Crystal record: As2Sb2Te2Se (P21/m)

As2Sb2Te2Se was built from Bi2Sb2Te3 (R-3m) by replacing Bi by As, then replacing 33.3% of the Te by Se in an ordered pattern.

Method
rVV10: plane-wave DFT (our DFT code), gave the structure
r2SCAN+rVV10: meta-GGA DFT (VASP), relaxed for itself

Computing times, on virtual CPUs of a shared AMD EPYC server
Method | k-points | One run
rVV10 (our DFT code) | 7×4×2 | 51 s on 2 CPUs
mBEEF (VASP) | 7×4×2 | not given
r2SCAN+rVV10 (VASP) | 7×4×2 | not given
HSE06 (our DFT code) | 7×4×2 | 77 s on 8 CPUs
One run is the wall time to compute the 14-atom cell from scratch, at fixed geometry with those k-points, plus any analysis of its bands, orbitals and charges, which differs between methods.

The geometry comes from the rVV10 functional, which tends to make lattice constants too large, by up to about 3%.

Structure
Monoclinic, P21/m (No. 11), with a = 7.205 Å, b = 4.181 Å, c = 13.812 Å, β = 100.3°
Sb 2e (0.461, 3/4, 0.1572), 2e (0.977, 1/4, 0.1554)
Te 2e (0.248, 1/4, 0.9938), 2e (0.680, 1/4, 0.2862)
Se 2e (0.177, 3/4, 0.2741)
As 2e (0.399, 1/4, 0.4547), 2e (0.097, 1/4, 0.5451)

Properties
Formation energy (eV/atom): rVV10 gives −0.050, r2SCAN+rVV10 gives −0.046
Volume per atom (Å³): rVV10 gives 29.25, r2SCAN+rVV10 gives 27.78

It has no band gap in rVV10.

Stability
Its rVV10 energy of mixing from As2Sb2Te3 and As2Sb2Se3 in the R-3m structure is +14 meV/atom.